Relaxed structures: In2Ga2Al3P7

A uniaxial stress strained In2Ga2Al3P7 along [001]. Positive strain is tensile. Indices refer to the conventional cell of the ordered crystal (I-4m2). The atoms and the rest of the lattice relaxed, so that the only stress is the imposed one.

In2Ga2Al3P7 (I-4m2), -1% uniaxial strain along [001], relaxed in PBEsol (VASP):
{"group": "I-4m2", "cell": {"a": 3.954, "c": 38.652}, "sites": [["Al", "2b", 0, 0, 0.5], ["Al", "4e", 0, 0, 0.3524], ["Ga", "4e", 0, 0, 0.216], ["In", "4e", 0, 0, 0.0739], ["P", "2c", 0, 0.5, 0.25], ["P", "4f", 0, 0.5, 0.114], ["P", "4f", 0, 0.5, 0.5337], ["P", "4f", 0, 0.5, 0.6818]]}

In2Ga2Al3P7 (I-4m2), -2% uniaxial strain along [001], relaxed in PBEsol (VASP):
{"group": "I-4m2", "cell": {"a": 3.968, "c": 38.262}, "sites": [["Al", "2a", 0, 0, 0], ["Al", "4e", 0, 0, 0.1477], ["Ga", "4e", 0, 0, 0.284], ["In", "4e", 0, 0, 0.4261], ["P", "2d", 0, 0.5, 0.75], ["P", "4f", 0, 0.5, 0.0337], ["P", "4f", 0, 0.5, 0.1818], ["P", "4f", 0, 0.5, 0.614]]}

In2Ga2Al3P7 (I-4m2), -3% uniaxial strain along [001], relaxed in PBEsol (VASP):
{"group": "I-4m2", "cell": {"a": 3.982, "c": 37.871}, "sites": [["Al", "2b", 0, 0, 0.5], ["Al", "4e", 0, 0, 0.3523], ["Ga", "4e", 0, 0, 0.216], ["In", "4e", 0, 0, 0.0739], ["P", "2c", 0, 0.5, 0.25], ["P", "4f", 0, 0.5, 0.1141], ["P", "4f", 0, 0.5, 0.5337], ["P", "4f", 0, 0.5, 0.6818]]}

In2Ga2Al3P7 (I-4m2), -3% uniaxial strain along [001], other dimensions held, relaxed in PBEsol (VASP):
{"group": "I-4m2", "cell": {"a": 3.94, "c": 37.871}, "sites": [["Al", "2b", 0, 0, 0.5], ["Al", "4e", 0, 0, 0.3523], ["Ga", "4e", 0, 0, 0.216], ["In", "4e", 0, 0, 0.0739], ["P", "2c", 0, 0.5, 0.25], ["P", "4f", 0, 0.5, 0.1141], ["P", "4f", 0, 0.5, 0.5337], ["P", "4f", 0, 0.5, 0.6818]]}
